Fe3Co3Pd4 (P3m1)

The starting structure is that of Co (P6_3/mmc), with 2/5 of the Co replaced by Pd and 3/10 of the Co replaced by Fe in one ordered arrangement.

r2SCAN: meta-GGA DFT (our DFT code), gave the structure
HSE06: hybrid DFT (our DFT code), relaxed for itself
PBEsol: plane-wave DFT (our DFT code), relaxed for itself

Computing times, on virtual CPUs of a shared AMD EPYC server
Method | k-points | One run
r2SCAN (our DFT code) | 14×14×2 | 3.1 min on 2 CPUs
r2SCAN (VASP) | 14×14×2 | not given
PBEsol (our DFT code) | 14×14×2 | 2.7 min on 1 CPU
r2SCAN+rVV10 (our DFT code) | 14×14×2 | 2.5 min on 4 CPUs
HSE12s (our DFT code) | 13×13×2 | 1.8 min on 16 CPUs
HSE06 (our DFT code) | 13×13×2 | 1.7 min on 16 CPUs
PBEsol+DMFT (w2dynamics) | 16×16×2 | not given
One run is the wall time to compute the 10-atom cell from scratch, at fixed geometry with those k-points, plus any analysis of its bands, orbitals and charges, which differs between methods. DMFT's k-points and times are for primitive cells, which can have fewer atoms, and one run covers its bands and all the iterations of its loop.

A machine-learned potential finds that this structure, once disturbed, distorts and gains at least 16 meV per atom. r2SCAN tends to overstate a metal's moments. HSE06 tends to make a metal's bands too wide and its moments too large, so a GGA is often nearer to measurement. The density of states is a broadened average over interpolated bands, and can be 20% or more from the value at the Fermi level itself. The spins were started parallel, and another order may lie lower.

The crystal is trigonal (P3m1). Its primitive cell in fractional coordinates:
a, b, c = 2.672, 2.672, 21.136 Å; α, β, γ = 90°, 90°, 120°
Fe 0.3333 0.6667 0.2419
Fe 0.6667 0.3333 0.342
Fe 0.6667 0.3333 0.7685
Co 0.3333 0.6667 0.0371
Co 0.3333 0.6667 0.8559
Co 0.6667 0.3333 0.9501
Pd 0.6667 0.3333 0.1395
Pd 0.3333 0.6667 0.4417
Pd 0.6667 0.3333 0.555
Pd 0.3333 0.6667 0.6682

At 0 K, the machine-learned potential MACE-MPA-0 finds no imaginary vibration at the zone centre. In r2SCAN it is unstable against its elements.

Method | Formation energy (eV/atom) | Spin moment per atom (μB) | Volume per atom (Å³) | Density of states at E_F (states/eV per atom)
r2SCAN | 0.032 | 1.58 | 13.07 | 0.83
HSE06 | −0.163 | 1.72 | 13.71 | 0.31
PBEsol | 0.089 | 1.43 | 12.59 | 1.04

It has no band gap in r2SCAN, and the states at the Fermi level are mainly Fe d, Pd d and Co d. It has none in HSE12s or HSE06 either. Dynamical mean-field theory (PBEsol+DMFT in w2dynamics; U = 7.3 eV and J = 0.88 eV on Co d; U = 6.6 eV and J = 0.82 eV on Fe d; U = 5.1 eV and J = 0.7 eV on Pd d) describes the paramagnet at 600 K. Such results depend on U and J. The paramagnet is a bad metal, in which d electrons of Fe scatter too strongly to form quasiparticles, so it has no mass enhancement. It has unscreened d moments of up to 2.6 μB.